Relaxed structures from a DFT study of interstitial Mo in BAs (F-43m)

They can include metastable forms and reference structures, such as a clean host or a free molecule. Learned potentials proposed many of the starting structures, and made any amorphous part.

A periodic cell (As27B27Mo, charge +4), relaxed in r2SCAN with forces of up to 0.11 eV/Å left:
55
Lattice="-7.1767 0 7.1767 0 7.1767 7.1767 -7.1767 7.1767 0" pbc="T T T"
B -2.376 2.378 0.03
B -4.823 4.818 0.031
B -7.189 7.187 0.029
B -2.379 0.034 2.376
B -4.794 2.405 2.408
B -0.041 2.378 2.374
B -7.16 4.819 2.375
B -2.407 4.793 2.408
B -4.822 7.162 2.377
As -3.601 3.599 3.596
As -5.985 5.982 3.608
As -8.393 8.393 3.608
B -4.826 0.031 4.843
B -7.165 2.372 4.84
B -2.412 2.412 4.791
B -4.788 4.787 4.791
B -0.035 4.826 4.843
B -9.507 4.855 4.789
B -7.188 7.189 4.756
B -2.374 7.165 4.84
B -4.869 9.523 4.788
As -5.986 3.604 5.987
As -3.606 5.979 5.988
As -10.772 8.397 5.989
As -8.392 10.77 5.989
As -8.343 6.04 6.055
As -6.033 8.338 6.053
B -4.834 2.369 7.156
B -7.176 4.767 7.193
B -2.369 4.828 7.157
B -9.612 7.2 7.194
B -4.766 7.175 7.193
B -7.2 9.608 7.193
As -10.779 10.774 8.178
As -8.391 3.61 8.392
As -10.771 5.981 8.393
As -6.015 6.021 8.385
As -13.175 8.379 8.386
As -8.361 8.353 8.384
As -3.608 8.394 8.393
As -5.986 10.766 8.392
As -8.378 13.17 8.386
B -4.787 4.765 9.496
B -9.593 9.605 9.497
B -7.188 7.188 9.615
As -8.392 5.981 10.784
As -10.808 8.203 10.817
As -5.982 8.391 10.784
As -13.348 10.748 10.815
Mo -10.776 10.777 10.776
As -8.207 10.806 10.818
As -10.746 13.346 10.818
As -8.376 8.374 13.184
As -13.177 13.177 13.187
As -10.774 10.775 13.328

A periodic cell (As27B27Mo, charge +4, net moment 2 μB), relaxed in r2SCAN with forces of up to 0.18 eV/Å left:
55
Lattice="-7.1767 0 7.1767 0 7.1767 7.1767 -7.1767 7.1767 0" pbc="T T T"
B -2.364 2.364 0.018
B -4.812 4.809 0.018
B -7.176 7.175 0.019
B -2.362 0.026 2.366
B -4.782 2.393 2.395
B -0.029 2.366 2.362
B -7.147 4.806 2.362
B -2.394 4.78 2.395
B -4.815 7.147 2.366
As -3.588 3.587 3.587
As -5.975 5.969 3.596
As -8.379 8.381 3.596
B -7.177 7.175 4.746
B -4.821 0.027 4.826
B -7.152 2.356 4.824
B -2.4 2.4 4.78
B -9.495 4.843 4.784
B -4.777 4.774 4.78
B -0.025 4.817 4.824
B -2.356 7.146 4.826
B -4.858 9.506 4.783
As -5.976 3.592 5.975
As -8.34 6.016 6.035
As -3.591 5.969 5.978
As -6.013 8.334 6.035
As -10.762 8.381 5.978
As -8.377 10.758 5.975
B -4.821 2.362 7.149
B -2.356 4.811 7.15
B -7.168 4.759 7.177
B -9.595 7.185 7.179
B -4.758 7.165 7.179
B -7.185 9.591 7.177
As -10.765 10.763 8.187
As -8.379 3.596 8.379
As -10.759 5.973 8.382
As -6.003 6.005 8.362
As -8.35 8.345 8.362
As -13.161 8.369 8.376
As -3.595 8.376 8.382
As -5.975 10.753 8.379
As -8.368 13.157 8.376
B -4.801 4.788 9.495
B -9.553 9.56 9.495
B -7.177 7.175 9.594
As -8.378 5.972 10.768
As -10.781 8.195 10.79
As -5.975 8.378 10.768
As -13.333 10.75 10.783
Mo -10.765 10.763 10.773
As -8.197 10.776 10.783
As -10.748 13.331 10.79
As -8.362 8.36 13.173
As -13.167 13.167 13.173
As -10.764 10.763 13.328

A periodic cell (As27B27Mo, charge +2), relaxed in r2SCAN:
55
Lattice="-7.1767 0 7.1767 0 7.1767 7.1767 -7.1767 7.1767 0" pbc="T T T"
B -2.385 2.388 0.014
B -4.812 4.809 0.012
B -2.368 0.032 2.377
B -4.791 2.408 2.409
B -0.049 2.357 2.365
B -7.164 4.83 2.377
B -2.408 4.791 2.407
B -4.838 7.151 2.363
As -3.6 3.6 3.602
As -5.998 5.996 3.609
As -8.381 8.378 3.61
B -4.808 0.026 4.812
B -7.17 2.39 4.817
B -2.408 2.406 4.797
B -4.793 4.792 4.797
B -0.036 4.809 4.816
B -9.452 4.917 4.828
B -7.178 7.198 4.803
B -2.39 7.163 4.814
B -4.915 9.46 4.759
As -5.993 3.603 5.991
As -3.603 5.991 5.99
As -10.774 8.382 5.989
As -8.386 10.773 5.993
As -8.326 6.049 6.101
As -6.013 8.371 6.089
B -4.832 2.365 7.148
B -7.162 4.779 7.223
B -2.379 4.823 7.155
B -9.597 7.214 7.222
B -4.773 7.17 7.218
B -0.016 7.182 7.173
B -7.21 9.604 7.223
As -10.787 10.77 8.182
As -8.388 3.599 8.387
As -10.777 5.985 8.385
As -5.984 5.999 8.418
As -13.181 8.37 8.361
As -8.385 8.389 8.42
As -3.597 8.392 8.392
As -5.984 10.779 8.392
As -8.379 13.171 8.368
B -4.828 4.712 9.505
B -9.636 9.58 9.51
B -7.188 7.189 9.612
As -8.39 5.986 10.78
As -10.864 8.208 10.81
As -5.985 8.391 10.781
As -13.344 10.704 10.795
Mo -10.772 10.781 10.759
As -8.229 10.874 10.839
As -10.666 13.322 10.845
As -8.387 8.382 13.154
As -13.169 13.165 13.153
As -10.739 10.811 13.276

A periodic cell (As27B27Mo, charge +2, net moment 2 μB), relaxed in r2SCAN with forces of up to 0.13 eV/Å left:
55
Lattice="-7.1767 0 7.1767 0 7.1767 7.1767 -7.1767 7.1767 0" pbc="T T T"
B -2.368 2.369 0.023
B -4.809 4.805 0.024
B -7.177 7.174 0.006
B -2.365 0.022 2.369
B -4.782 2.393 2.4
B -0.027 2.361 2.368
B -7.151 4.811 2.369
B -2.395 4.779 2.4
B -4.812 7.15 2.369
As -3.588 3.586 3.587
As -5.979 5.978 3.59
As -8.374 8.371 3.59
B -4.806 0.019 4.816
B -7.156 2.369 4.817
B -2.396 2.394 4.784
B -9.497 4.849 4.814
B -4.781 4.779 4.784
B -0.021 4.804 4.816
B -7.176 7.175 4.772
B -2.371 7.154 4.816
B -4.855 9.504 4.81
As -5.979 3.59 5.977
As -8.339 6.011 6.03
As -3.592 5.976 5.977
As -6.012 8.34 6.028
As -10.761 8.373 5.977
As -8.374 10.76 5.977
B -4.815 2.36 7.143
B -2.363 4.811 7.144
B -7.166 4.766 7.191
B -9.586 7.184 7.19
B -4.766 7.167 7.189
B -7.186 9.585 7.19
As -10.765 10.762 8.181
As -8.375 3.589 8.377
As -10.763 5.975 8.377
As -5.992 5.995 8.376
As -13.162 8.367 8.365
As -8.36 8.356 8.376
As -3.59 8.376 8.377
As -5.978 10.76 8.377
As -8.369 13.159 8.365
B -4.793 4.774 9.492
B -9.566 9.569 9.492
B -7.176 7.175 9.596
Mo -10.766 10.763 10.743
As -8.376 5.974 10.768
As -10.798 8.214 10.787
As -5.977 8.376 10.768
As -13.315 10.732 10.784
As -8.217 10.796 10.788
As -10.729 13.311 10.792
As -8.37 8.368 13.16
As -13.16 13.158 13.16
As -10.763 10.766 13.3

A periodic cell (As27B27Mo), relaxed in r2SCAN with forces of up to 0.12 eV/Å left:
55
Lattice="-7.1767 0 7.1767 0 7.1767 7.1767 -7.1767 7.1767 0" pbc="T T T"
B -2.395 2.385 0.03
B -4.821 4.805 0.032
B -2.376 0.027 2.401
B -4.796 2.404 2.417
B -0.049 2.372 2.365
B -7.178 4.821 2.403
B -2.41 4.789 2.406
B -4.827 7.147 2.364
As -3.599 3.599 3.605
As -5.995 5.998 3.598
As -8.375 8.381 3.599
B -4.814 0.034 4.827
B -7.171 2.39 4.826
B -2.401 2.403 4.802
B -4.795 4.797 4.802
B -0.028 4.798 4.812
B -7.154 7.218 4.804
B -2.4 7.168 4.812
B -4.902 9.476 4.763
B -9.523 4.872 4.894
As -5.992 3.6 5.996
As -8.328 6.041 6.011
As -3.599 5.994 5.997
As -10.774 8.384 5.996
As -5.991 8.386 6.046
As -8.38 10.777 5.997
B -4.813 2.385 7.169
B -7.182 4.79 7.203
B -2.381 4.818 7.166
B -9.582 7.19 7.199
B -4.784 7.177 7.219
B -0.018 7.182 7.182
B -7.198 9.591 7.218
As -10.771 10.776 8.235
As -8.392 3.592 8.372
As -10.784 5.983 8.37
As -5.994 5.985 8.4
As -13.175 8.376 8.365
As -8.388 8.379 8.397
As -3.594 8.381 8.394
As -5.999 10.782 8.395
As -8.383 13.17 8.379
B -4.789 4.83 9.545
B -9.548 9.575 9.544
B -7.189 7.185 9.603
As -8.389 5.986 10.779
As -10.832 8.223 10.765
As -5.995 8.384 10.788
As -13.325 10.717 10.768
Mo -10.805 10.749 10.766
As -8.259 10.789 10.784
As -10.758 13.304 10.793
As -8.395 8.384 13.162
As -13.17 13.159 13.162
As -10.703 10.859 13.303

A periodic cell (As27B27Mo, charge -2), relaxed in r2SCAN with forces of up to 0.13 eV/Å left:
55
Lattice="-7.1767 0 7.1767 0 7.1767 7.1767 -7.1767 7.1767 0" pbc="T T T"
B -2.386 2.385 0.021
B -4.785 4.787 0.017
B -7.176 7.176 0.007
B -2.386 0.015 2.384
B -0.02 2.382 2.384
B -7.154 4.792 2.382
B -2.389 4.784 2.396
B -4.79 7.154 2.382
As -3.588 3.587 3.585
As -5.983 5.984 3.583
As -8.371 8.365 3.585
B -4.795 0.013 4.801
B -7.154 2.372 4.804
B -4.785 4.783 4.794
B -0.02 4.803 4.807
B -7.177 7.174 4.792
B -2.38 7.158 4.803
B -9.57 9.566 4.795
B -9.503 4.8 4.902
B -4.842 9.551 4.906
As -5.979 3.587 5.984
As -8.378 5.985 5.976
As -3.586 5.976 5.986
As -10.765 8.373 5.984
As -5.981 8.366 5.971
As -8.374 10.764 5.984
B -4.789 2.388 7.163
B -7.181 4.791 7.172
B -2.389 4.781 7.167
B -9.563 7.18 7.182
B -4.789 7.175 7.18
B -7.169 9.562 7.175
As -5.984 5.978 8.35
As -10.766 10.757 8.265
As -8.369 3.59 8.353
As -10.757 5.983 8.355
As -13.151 8.377 8.371
As -8.369 8.373 8.354
As -3.593 8.366 8.357
As -5.981 10.762 8.352
As -8.378 13.15 8.37
B -4.869 4.878 9.591
B -7.175 7.175 9.552
B -9.517 9.466 9.571
B -4.787 9.566 9.57
As -10.748 8.243 10.744
Mo -10.762 10.76 10.735
As -10.783 13.277 10.742
As -8.373 5.983 10.761
As -5.979 8.366 10.761
As -13.292 10.774 10.762
As -8.235 10.771 10.774
As -8.379 8.377 13.152
As -13.15 13.151 13.153
As -10.764 10.757 13.266

A periodic cell (As27B27Mo, charge -2, net moment 2 μB), relaxed in r2SCAN with forces of up to 0.21 eV/Å left:
55
Lattice="-7.1767 0 7.1767 0 7.1767 7.1767 -7.1767 7.1767 0" pbc="T T T"
B -2.381 2.38 0.026
B -4.793 4.793 0.026
B -7.177 7.174 0.002
B -2.378 0.017 2.385
B -4.784 2.389 2.402
B -0.012 2.38 2.389
B -7.164 4.793 2.388
B -2.391 4.784 2.402
B -4.8 7.155 2.385
As -3.588 3.587 3.589
As -5.989 5.984 3.587
As -8.366 8.366 3.586
B -4.794 0.014 4.8
B -7.168 2.385 4.8
B -4.786 4.787 4.79
B -7.177 7.175 4.791
B -2.382 7.159 4.8
B -9.567 9.563 4.79
B -7.185 11.964 4.801
B -9.522 4.846 4.891
B -4.824 9.502 4.894
As -5.986 3.588 5.984
As -8.362 5.989 5.986
As -3.591 5.985 5.982
As -10.762 8.365 5.983
As -5.992 8.363 5.984
As -8.368 10.762 5.985
B -4.796 2.378 7.163
B -7.178 4.788 7.189
B -2.383 4.795 7.164
B -9.559 7.175 7.187
B -4.793 7.177 7.184
B -7.176 9.563 7.189
As -10.765 10.761 8.249
As -8.366 3.588 8.366
As -10.762 5.984 8.364
As -5.985 5.979 8.36
As -13.155 8.373 8.369
As -8.367 8.372 8.362
As -3.591 8.367 8.363
As -5.986 10.762 8.365
As -8.375 13.153 8.369
B -4.824 4.844 9.519
B -9.539 9.502 9.514
B -7.176 7.175 9.566
As -10.769 8.251 10.746
As -13.266 10.761 10.749
As -10.761 13.275 10.747
As -8.367 5.98 10.768
As -5.986 8.369 10.767
Mo -10.766 10.764 10.755
As -8.264 10.769 10.752
As -8.38 8.379 13.15
As -13.149 13.147 13.151
As -10.763 10.763 13.284

A periodic cell (As27B27Mo, charge -1, net moment 1 μB), relaxed in r2SCAN with forces of up to 0.15 eV/Å left:
55
Lattice="-7.1767 0 7.1767 0 7.1767 7.1767 -7.1767 7.1767 0" pbc="T T T"
B -0.017 0.009 0.008
B -2.402 2.394 0.025
B -4.812 4.803 0.034
B -2.386 0.031 2.403
B -4.798 2.402 2.414
B -0.05 2.377 2.377
B -7.176 4.818 2.409
B -2.407 4.79 2.406
B -4.819 7.156 2.378
As -3.601 3.596 3.603
As -5.993 6.002 3.6
As -8.377 8.378 3.6
B -4.806 0.028 4.817
B -7.172 2.391 4.82
B -2.401 2.402 4.802
B -4.795 4.798 4.803
B -0.034 4.798 4.811
B -7.167 7.211 4.81
B -2.41 7.174 4.803
B -4.917 9.461 4.782
B -9.505 4.87 4.899
As -5.993 3.596 5.999
As -8.342 6.031 6.003
As -3.598 5.993 5.995
As -10.777 8.379 5.996
As -5.988 8.381 6.036
As -8.381 10.776 5.999
B -4.804 2.39 7.177
B -7.188 4.795 7.203
B -2.387 4.813 7.17
B -9.579 7.186 7.204
B -4.792 7.173 7.214
B -7.198 9.577 7.21
As -10.769 10.779 8.253
As -8.389 3.591 8.37
As -10.783 5.988 8.378
As -5.988 5.979 8.396
As -13.171 8.381 8.373
As -8.388 8.382 8.393
As -3.598 8.38 8.382
As -6.001 10.78 8.387
As -8.386 13.169 8.382
B -4.767 4.863 9.537
B -9.516 9.573 9.546
B -7.188 7.183 9.59
As -8.388 5.993 10.778
As -10.827 8.252 10.757
As -5.993 8.38 10.784
As -13.327 10.71 10.785
Mo -10.818 10.749 10.782
As -8.264 10.781 10.778
As -10.763 13.29 10.78
As -8.397 8.386 13.158
As -13.167 13.158 13.16
As -10.706 10.862 13.294

A periodic cell (As27B27Mo, charge +1, net moment 1 μB), relaxed in r2SCAN with forces of up to 0.11 eV/Å left:
55
Lattice="-7.1767 0 7.1767 0 7.1767 7.1767 -7.1767 7.1767 0" pbc="T T T"
B -2.386 2.386 0.024
B -4.815 4.811 0.025
B -2.372 0.029 2.387
B -4.793 2.407 2.413
B -0.046 2.361 2.373
B -7.168 4.829 2.388
B -2.408 4.791 2.41
B -4.835 7.154 2.372
As -3.6 3.6 3.604
As -5.998 5.997 3.605
As -8.381 8.376 3.605
B -4.807 0.025 4.815
B -7.174 2.393 4.816
B -2.406 2.403 4.799
B -4.796 4.795 4.8
B -0.033 4.806 4.815
B -7.175 7.201 4.809
B -2.392 7.166 4.814
B -4.885 9.488 4.79
B -9.479 4.894 4.859
As -5.996 3.601 5.991
As -3.601 5.994 5.991
As -10.775 8.379 5.99
As -8.383 10.774 5.992
As -8.331 6.038 6.071
As -6.007 8.376 6.06
B -4.828 2.369 7.15
B -7.167 4.785 7.221
B -2.381 4.82 7.157
B -9.591 7.206 7.218
B -4.778 7.178 7.214
B -0.016 7.182 7.178
B -7.202 9.599 7.218
As -10.785 10.768 8.192
As -8.387 3.596 8.385
As -10.78 5.988 8.385
As -5.985 5.998 8.408
As -13.179 8.372 8.364
As -8.383 8.388 8.409
As -3.595 8.387 8.391
As -5.99 10.781 8.392
As -8.382 13.17 8.371
B -4.832 4.745 9.51
B -9.611 9.564 9.518
B -7.187 7.189 9.609
Mo -10.784 10.774 10.736
As -8.388 5.988 10.78
As -10.842 8.222 10.792
As -5.988 8.388 10.782
As -13.332 10.718 10.782
As -8.247 10.852 10.82
As -10.689 13.305 10.832
As -8.389 8.383 13.157
As -13.169 13.163 13.157
As -10.741 10.812 13.285

A periodic cell (As27B27Mo, charge +3, net moment 1 μB), relaxed in r2SCAN with forces of up to 0.13 eV/Å left:
55
Lattice="-7.1767 0 7.1767 0 7.1767 7.1767 -7.1767 7.1767 0" pbc="T T T"
B -0.012 0.011 0.019
B -2.382 2.383 0.023
B -4.819 4.815 0.023
B -2.375 0.036 2.375
B -4.794 2.406 2.409
B -0.042 2.372 2.374
B -7.159 4.826 2.374
B -2.407 4.792 2.409
B -4.826 7.162 2.375
As -3.6 3.599 3.599
As -5.989 5.988 3.608
As -8.388 8.387 3.608
B -4.821 0.033 4.83
B -7.165 2.378 4.831
B -2.41 2.409 4.795
B -4.79 4.789 4.795
B -0.035 4.82 4.831
B -9.488 4.879 4.791
B -7.189 7.187 4.774
B -2.379 7.164 4.83
B -4.89 9.495 4.791
As -5.988 3.603 5.99
As -3.603 5.985 5.99
As -10.774 8.389 5.99
As -8.389 10.772 5.99
As -8.346 6.031 6.067
As -6.031 8.343 6.068
B -4.83 2.371 7.156
B -7.173 4.772 7.204
B -2.371 4.827 7.156
B -9.604 7.204 7.204
B -4.773 7.171 7.204
B -7.205 9.602 7.204
As -10.777 10.775 8.183
As -8.39 3.605 8.39
As -10.773 5.984 8.391
As -6.003 6.006 8.399
As -13.175 8.379 8.378
As -8.374 8.368 8.399
As -3.604 8.391 8.391
As -5.987 10.77 8.39
As -8.379 13.172 8.378
B -4.787 4.766 9.5
B -9.592 9.605 9.5
B -7.189 7.187 9.611
As -8.391 5.984 10.782
As -10.83 8.212 10.82
As -5.987 8.39 10.782
As -13.341 10.727 10.817
Mo -10.778 10.774 10.767
As -8.212 10.825 10.817
As -10.724 13.339 10.821
As -8.38 8.377 13.173
As -13.174 13.174 13.173
As -10.777 10.776 13.303

A periodic cell (As27B27Mo, charge +3, net moment 3 μB), relaxed in r2SCAN with forces of up to 0.20 eV/Å left:
55
Lattice="-7.1767 0 7.1767 0 7.1767 7.1767 -7.1767 7.1767 0" pbc="T T T"
B -2.373 2.371 0.046
B -4.828 4.827 0.046
B -7.188 7.187 0.035
B -2.378 0.038 2.385
B -4.794 2.405 2.413
B -0.039 2.378 2.382
B -7.161 4.82 2.382
B -2.407 4.792 2.413
B -4.823 7.16 2.385
As -3.6 3.599 3.599
As -5.987 5.984 3.605
As -8.39 8.39 3.605
B -4.83 0.038 4.838
B -7.165 2.37 4.837
B -2.41 2.409 4.796
B -9.532 4.836 4.834
B -4.791 4.788 4.796
B -0.036 4.828 4.837
B -7.189 7.187 4.768
B -2.37 7.16 4.838
B -4.845 9.538 4.835
As -5.989 3.603 5.987
As -8.356 6.02 6.019
As -3.604 5.985 5.989
As -10.773 8.39 5.989
As -6.022 8.354 6.019
As -8.388 10.771 5.987
B -4.827 2.377 7.166
B -7.188 4.774 7.188
B -2.374 4.821 7.166
B -9.602 7.188 7.189
B -4.775 7.186 7.189
B -7.189 9.601 7.188
As -10.777 10.775 8.221
As -8.388 3.605 8.39
As -10.772 5.989 8.392
As -6.019 6.018 8.359
As -13.17 8.383 8.389
As -8.359 8.357 8.359
As -3.605 8.386 8.392
As -5.99 10.77 8.39
As -8.384 13.169 8.389
B -4.836 4.832 9.521
B -9.541 9.543 9.521
B -7.189 7.187 9.603
As -8.388 5.987 10.777
As -10.771 8.218 10.781
As -5.99 8.388 10.777
As -13.332 10.783 10.776
Mo -10.777 10.775 10.783
As -8.222 10.768 10.776
As -10.783 13.333 10.78
As -8.376 8.373 13.186
As -13.178 13.178 13.186
As -10.777 10.776 13.353

A periodic cell (As64B64Mo, charge +2), relaxed in r2SCAN with forces of up to 0.18 eV/Å left:
129
Lattice="-9.5689 0 9.5689 0 9.5689 9.5689 -9.5689 9.5689 0" pbc="T T T"
B -2.373 0.021 2.358
B -2.394 4.776 2.381
B -4.792 7.17 2.386
B -7.186 9.564 2.382
As -3.589 3.588 3.578
As -5.984 5.974 3.583
As -8.373 8.369 3.579
As -10.756 10.774 3.571
B -4.726 0.073 4.711
B -11.894 7.232 4.716
B -2.386 2.395 4.763
B -4.786 4.78 4.773
B -0.027 4.752 4.758
B -7.18 7.173 4.773
B -2.399 7.17 4.779
B -9.566 9.574 4.763
B -4.791 9.561 4.779
B -7.206 11.937 4.758
As -5.98 3.588 5.969
As -8.37 5.977 5.97
As -3.595 5.974 5.971
As -10.743 8.391 5.967
As -5.984 8.363 5.972
As -8.389 10.745 5.976
As -13.136 10.787 5.966
As -10.784 13.138 5.976
B -14.248 7.29 7.051
B -7.196 0.039 7.187
B -4.785 2.394 7.163
B -11.923 4.766 7.185
B -7.176 4.782 7.164
B -2.399 4.78 7.168
B -9.566 7.174 7.161
B -4.786 7.172 7.166
B -0.028 7.186 7.2
B -11.966 9.562 7.157
B -7.179 9.561 7.165
B -2.395 9.565 7.174
B -9.599 11.928 7.164
B -4.772 11.939 7.193
B -7.302 14.243 7.288
As -8.371 3.589 8.359
As -10.75 5.979 8.37
As -5.981 5.977 8.358
As -13.155 8.372 8.391
As -8.374 8.365 8.363
As -3.591 8.368 8.36
As -10.786 10.741 8.379
As -5.989 10.744 8.375
As -15.551 10.778 8.372
As -13.163 13.153 8.365
As -10.787 15.539 8.382
As -8.463 13.063 8.451
B -7.18 2.394 9.556
B -9.566 4.78 9.554
B -4.785 4.786 9.557
B -11.959 7.156 9.564
B -7.173 7.174 9.553
B -2.389 7.183 9.556
B -14.373 9.567 9.564
B -9.574 9.552 9.563
B -4.776 9.573 9.551
B -7.176 11.927 9.587
B -11.975 11.953 9.563
B -4.773 14.323 9.582
B -9.601 14.351 9.589
B -7.213 16.755 9.583
As -10.762 3.591 10.749
As -8.381 5.979 10.738
As -5.979 8.392 10.73
As -3.584 10.774 10.741
As -15.549 13.144 10.741
As -13.139 15.551 10.735
As -10.758 17.944 10.745
As -13.159 5.978 10.767
As -15.555 8.367 10.765
As -10.772 8.361 10.763
As -8.39 10.741 10.776
As -17.939 10.767 10.752
As -13.168 10.753 10.76
As -10.789 13.138 10.778
As -5.989 13.138 10.771
As -8.395 15.54 10.776
B -9.566 2.396 11.942
B -7.198 4.763 11.908
B -4.731 7.233 11.883
B -4.775 11.965 11.942
B -9.568 16.753 11.946
B -9.573 7.156 11.95
B -11.968 9.56 11.956
B -7.168 9.561 11.956
B -14.369 11.951 11.951
B -9.575 11.953 11.964
B -7.18 14.349 11.955
B -11.969 14.361 11.959
As -15.509 15.566 12.944
As -10.78 5.977 13.147
As -8.397 8.371 13.148
As -15.553 10.748 13.146
As -5.977 10.789 13.122
As -13.158 13.126 13.149
As -17.94 13.158 13.14
As -10.745 15.551 13.128
As -13.128 17.969 13.115
As -13.164 8.365 13.151
As -10.773 10.753 13.157
As -8.375 13.153 13.151
B -14.261 14.452 14.241
B -7.072 7.275 14.252
B -7.174 11.962 14.342
B -9.567 14.354 14.343
B -9.575 9.566 14.362
B -11.962 11.95 14.36
As -10.778 8.368 15.544
As -13.159 10.749 15.542
As -8.382 10.777 15.539
As -10.754 13.146 15.538
As -12.961 15.578 15.502
As -15.509 18.149 15.509
As -15.648 13.019 15.633
As -18.094 15.438 15.649
Mo -15.564 15.551 15.556
B -9.568 11.962 16.736
As -10.764 10.766 17.926
As -13.155 13.16 17.927
As -17.943 17.945 17.929
As -15.664 15.44 18.078
B -9.566 9.576 19.123
B -11.955 11.966 19.12

A periodic cell (As64B64Mo), relaxed in r2SCAN with forces of up to 0.15 eV/Å left:
129
Lattice="-9.5689 0 9.5689 0 9.5689 9.5689 -9.5689 9.5689 0" pbc="T T T"
B -4.763 4.757 0.029
B -7.207 7.199 0.03
B -2.397 4.782 2.387
B -4.789 7.174 2.387
B -7.181 9.567 2.388
As -3.591 3.586 3.582
As -5.983 5.978 3.584
As -8.375 8.37 3.583
As -10.766 10.765 3.582
B -4.761 0.036 4.755
B -2.396 2.392 4.777
B -4.787 4.783 4.778
B -0.038 4.757 4.753
B -11.927 7.202 4.754
B -7.179 7.176 4.779
B -2.396 7.173 4.78
B -9.571 9.567 4.777
B -4.788 9.566 4.78
B -7.204 11.926 4.753
As -5.983 3.588 5.974
As -8.373 5.979 5.976
As -3.593 5.977 5.975
As -10.756 8.382 5.971
As -5.983 8.369 5.976
As -13.149 10.775 5.971
As -8.385 10.752 5.97
As -10.779 13.145 5.971
B -7.207 0.038 7.197
B -4.788 2.393 7.17
B -11.929 4.758 7.194
B -7.179 4.783 7.171
B -2.395 4.784 7.17
B -14.327 7.221 7.227
B -9.57 7.175 7.17
B -4.787 7.175 7.171
B -0.038 7.198 7.197
B -11.957 9.574 7.165
B -7.178 9.567 7.17
B -2.395 9.567 7.173
B -4.763 11.928 7.195
B -9.576 11.955 7.166
B -7.23 14.299 7.206
As -8.375 3.586 8.367
As -10.756 5.974 8.376
As -5.982 5.978 8.366
As -13.141 8.385 8.381
As -8.374 8.37 8.367
As -3.59 8.37 8.367
As -15.555 10.774 8.378
As -10.766 10.764 8.365
As -5.978 10.752 8.377
As -8.391 13.138 8.387
As -13.16 13.156 8.367
As -10.779 15.55 8.379
B -7.18 2.393 9.563
B -9.569 4.782 9.561
B -4.787 4.785 9.563
B -11.958 7.168 9.568
B -7.177 7.174 9.562
B -2.395 7.177 9.563
B -14.361 9.571 9.567
B -9.57 9.567 9.563
B -4.785 9.567 9.562
B -0.003 9.57 9.565
B -11.965 11.96 9.563
B -7.175 11.952 9.571
B -9.579 14.355 9.571
As -8.383 5.973 10.749
As -5.978 8.381 10.747
As -13.148 15.551 10.749
As -10.767 3.588 10.758
As -13.15 5.975 10.769
As -15.556 8.38 10.769
As -10.767 8.369 10.758
As -17.943 10.764 10.76
As -13.162 10.76 10.758
As -8.373 10.762 10.762
As -3.591 10.764 10.758
As -15.555 13.145 10.75
As -5.98 13.144 10.77
As -10.77 13.157 10.761
As -8.388 15.549 10.771
As -10.767 17.94 10.76
B -7.201 4.76 11.923
B -9.578 7.167 11.948
B -4.759 7.204 11.918
B -14.362 11.951 11.948
B -9.572 2.391 11.953
B -11.965 9.565 11.955
B -7.174 9.571 11.951
B -2.393 9.571 11.954
B -9.572 11.96 11.957
B -4.786 11.96 11.956
B -11.96 14.355 11.953
B -7.178 14.353 11.956
B -9.571 16.745 11.957
As -15.539 15.547 12.994
As -10.779 5.973 13.141
As -8.395 8.383 13.134
As -15.555 10.752 13.142
As -5.979 10.774 13.142
As -13.148 13.133 13.137
As -17.946 13.153 13.148
As -10.757 15.55 13.143
As -13.155 17.945 13.148
As -13.16 8.369 13.152
As -10.768 10.761 13.153
As -8.374 13.155 13.152
B -7.217 7.23 14.308
B -7.178 11.961 14.349
B -14.298 14.326 14.297
B -9.57 14.353 14.35
B -9.577 9.572 14.353
B -11.958 11.952 14.353
As -10.778 8.379 15.547
As -13.15 10.753 15.548
As -8.387 10.774 15.548
As -10.757 13.145 15.548
As -13.002 15.535 15.53
Mo -15.55 15.561 15.542
As -15.558 18.104 15.542
As -15.563 13.003 15.553
As -18.103 15.533 15.555
B -9.571 11.961 16.741
As -10.767 10.764 17.936
As -13.156 13.152 17.939
As -17.948 17.942 17.939
As -15.552 15.547 18.094
B -11.962 11.959 19.133
